Relaxed structures: TaNbSi2C4

One point defect at a time was put into TaNbSi2C4: C vacancy (next to 3 Si and 1 Ta); Nb-on-Si antisite (site 1 of 2); Ta interstitial. The perfect cell has 32 atoms. Its lattice was held, and the atoms relaxed.

TaNbSi2C4 (P3m1), relaxed in PBEsol:
{"group": "P3m1", "cell": {"a": 3.187, "c": 11.047}, "sites": [["C", "1a", 0, 0, 0.0133], ["C", "1a", 0, 0, 0.5146], ["C", "1b", "1/3", "2/3", 0.2381], ["C", "1c", "2/3", "1/3", 0.7397], ["Nb", "1b", "1/3", "2/3", 0.4339], ["Si", "1a", 0, 0, 0.1893], ["Si", "1a", 0, 0, 0.689], ["Ta", "1c", "2/3", "1/3", 0.9341]]}

A neutral C vacancy (next to 3 Si and 1 Ta) in TaNbSi2C4 (P3m1), 32-atom cell, relaxed in PBEsol:
{"group": "P3m1", "cell": {"a": 6.375, "c": 11.047}, "sites": [["C", "1b", "1/3", "2/3", 0.2382], ["C", "1c", "2/3", "1/3", 0.01], ["C", "1c", "2/3", "1/3", 0.5114], ["C", "3d", 0.1593, 0.3187, 0.0097], ["C", "3d", 0.1651, 0.3301, 0.5224], ["C", "3d", 0.3338, 0.1669, 0.238], ["C", "3d", 0.502, 0.0041, 0.7392], ["Nb", "1b", "1/3", "2/3", 0.4408], ["Nb", "3d", 0.3289, 0.1645, 0.4352], ["Si", "1c", "2/3", "1/3", 0.1882], ["Si", "1c", "2/3", "1/3", 0.6864], ["Si", "3d", 0.1661, 0.3322, 0.699], ["Si", "3d", 0.1662, 0.3325, 0.187], ["Ta", "1a", 0, 0, 0.9059], ["Ta", "3d", 0.0043, 0.5021, 0.932]]}

A neutral Nb-on-Si antisite (site 1 of 2) in TaNbSi2C4 (P3m1), 32-atom cell, relaxed in PBEsol:
{"group": "P3m1", "cell": {"a": 6.375, "c": 11.047}, "sites": [["C", "1a", 0, 0, 0.0262], ["C", "1a", 0, 0, 0.5089], ["C", "1b", "1/3", "2/3", 0.739], ["C", "1c", "2/3", "1/3", 0.2356], ["C", "3d", 0.1682, 0.3365, 0.239], ["C", "3d", 0.3605, 0.1802, 0.7408], ["C", "3d", 0.501, 0.002, 0.0107], ["C", "3d", 0.5024, 0.0047, 0.514], ["Nb", "1a", 0, 0, 0.7043], ["Nb", "1c", "2/3", "1/3", 0.4314], ["Nb", "3d", 0.1686, 0.3371, 0.4336], ["Si", "1a", 0, 0, 0.1944], ["Si", "3d", 0.5002, 0.0003, 0.187], ["Si", "3d", 0.5008, 0.0016, 0.6861], ["Ta", "1b", "1/3", "2/3", 0.9337], ["Ta", "3d", 0.3212, 0.1606, 0.9337]]}

A neutral Ta interstitial in TaNbSi2C4 (P3m1), 32-atom cell, relaxed in PBEsol:
33
Lattice="6.3748 0 0 -3.1874 5.5208 0 0 0 11.0467" pbc="T T T"
C 2.981 0.085 0.102
C 1.371 2.868 0.15
C 4.558 2.818 0.164
C 6.126 0.101 0.36
Si 2.767 0.202 1.97
Si 1.191 2.904 2.004
Si 4.384 2.875 2.028
Si 5.953 0.236 2.149
C -1.987 4.739 2.638
C 1.103 4.764 2.616
C -0.37 2.036 2.74
C 2.794 1.96 2.729
Ta -0.528 4.011 4.14
Nb 2.628 3.982 4.085
Nb 0.849 1.519 4.739
Nb 4.033 1.459 4.777
C 5.783 0.148 5.215
C 2.585 0.056 5.56
C -0.829 2.692 5.738
C 2.511 2.688 5.763
Nb -2.321 4.392 6.205
Si 3.199 0.021 7.432
Si 1.853 2.743 7.528
Si -1.171 2.63 7.614
C 4.746 0.923 8.072
C 0.306 3.742 8.123
C 1.707 0.947 8.186
C 3.435 3.675 8.218
Si 0.007 0.074 8.349
Ta -0.169 3.756 10.222
Ta 4.666 0.977 10.276
Ta 3.031 3.846 10.326
Ta 1.336 0.98 10.361
